Magnetic moments of MnCu2V2O8 (P-1)

The starting structure is that of Cu3As2O8 (P-1), with the Cu on one of its sites replaced by Mn, and As replaced by V.

VASP relaxed the atoms and the lattice in PBE+U, with PBE PAW potentials (O, V_pv, Mn_pv, Cu), a 520 eV cutoff, Gaussian smearing of 0.05 eV, U = 3.25 eV on V d, U = 3.9 eV on Mn d and 5×4×2 k-points along the computed cell's own vectors. r2SCAN was run once at that geometry, with no U, from the same starting spins. The spins are collinear and spin–orbit coupling is left out, so no moment has an orbital part. An atom's moment is the part within a sphere round it, so the atoms' moments needn't add up to the cell's. In a test, such moments on V to Ni lay typically 0.2 to 0.4 μB from measured ordered moments. In a test, a search of spin orders like the one below ended with antiparallel spins for three in four known antiferromagnets, and with parallel ones for seven in eight ferromagnets.

Computing times, on virtual CPUs of a shared Intel Xeon server
Method | k-points | Work | Runs | Total CPU time
PBE+U (VASP) | 5×4×2 | 1 cell of 26 atoms, relaxed | 18 | 11 h
r2SCAN (VASP) | 5×4×2 | 1 cell of 26 atoms, fixed geometry | 1 | 2 h
A total includes any relaxation, mostly from another method's geometry, and further runs for band edges, spin states, other properties or references, whose cells and meshes can differ.

A machine-learned potential finds that the relaxed structure, once disturbed, distorts and gains about 9 meV per atom or more. The PBE+U formation energy is against the pure elements, each relaxed by the same method but with no U on V or Mn. It includes the fitted corrections of Wang et al. (2021) that the Materials Project uses: −0.687 eV for each O, −1.700 eV for each V and −1.668 eV for each Mn. In a test on known compounds, such values lay typically 0.05 eV per atom from measured enthalpies, and over 0.18 in one case of ten. It doesn't show whether the crystal is stable against other compounds.

Net spin moment of the 26-atom cell: PBE+U gives 0.00 μB, r2SCAN gives 0.00 μB
Formation energy: PBE+U gives −1.837 eV/atom
Volume: PBE+U gives 14.21 Å³ per atom

In PBE+U the state given has antiparallel spins that cancel, and a gap at the computed k-points. Its spins started with sizes of 5 μB on Mn and 1 μB on Cu. The cell was doubled to hold this order. The crystal was first relaxed from a start with parallel spins, and two other patterns of signs were then tried at that geometry. The lower lay 33 meV per atom of Cu or Mn below the first state, so it was relaxed in its turn and is the one given. The first had parallel spins, with a net moment of 13.99 μB for this cell. An order that wasn't tried may lie lower. The relaxation kept the symmetry of the atoms and their starting spins. Any distortions of under 0.02 Å were then averaged out.

The crystal is triclinic (P-1). Its 26-atom cell in JSON:
{"lattice_angstrom": [[5.3338, 0.2887, -0.0122], [2.3941, 5.8041, -0.1223], [-1.3794, -1.3035, 12.2327]], "species": ["O", "O", "O", "O", "O", "O", "O", "O", "O", "O", "O", "O", "O", "O", "O", "O", "V", "V", "V", "V", "Mn", "Mn", "Cu", "Cu", "Cu", "Cu"], "fractional": [[0.624, 0.0686, 0.181], [0.376, 0.4314, 0.319], [0.8012, 0.2727, 0.4821], [0.1988, 0.2273, 0.0179], [0.3427, 0.7674, 0.08], [0.1216, 0.9426, 0.3207], [0.8784, 0.5574, 0.1793], [0.6573, 0.7326, 0.42], [0.624, 0.5686, 0.681], [0.376, 0.9314, 0.819], [0.8012, 0.7727, 0.9821], [0.1988, 0.7273, 0.5179], [0.3427, 0.2674, 0.58], [0.1216, 0.4426, 0.8207], [0.8784, 0.0574, 0.6793], [0.6573, 0.2326, 0.92], [0.3435, 0.7165, 0.393], [0.6565, 0.7835, 0.107], [0.3435, 0.2165, 0.893], [0.6565, 0.2835, 0.607], [0.0, 0.0, 0.0], [0.0, 0.5, 0.5], [0.2601, 0.3432, 0.1689], [0.7399, 0.1568, 0.3311], [0.2601, 0.8432, 0.6689], [0.7399, 0.6568, 0.8311]]}

Spin moments in μB, in the same order of atoms:
PBE+U: 0.00 0.00 0.07 −0.07 −0.04 0.05 −0.05 0.04 0.00 0.00 −0.07 0.07 0.04 −0.05 0.05 −0.04 −0.07 0.07 0.07 −0.07 4.51 −4.51 −0.52 0.52 0.52 −0.52
r2SCAN: 0.00 0.00 0.06 −0.06 −0.03 0.04 −0.04 0.03 0.00 0.00 −0.06 0.06 0.03 −0.04 0.04 −0.03 −0.09 0.09 0.09 −0.09 4.38 −4.38 −0.59 0.59 0.59 −0.59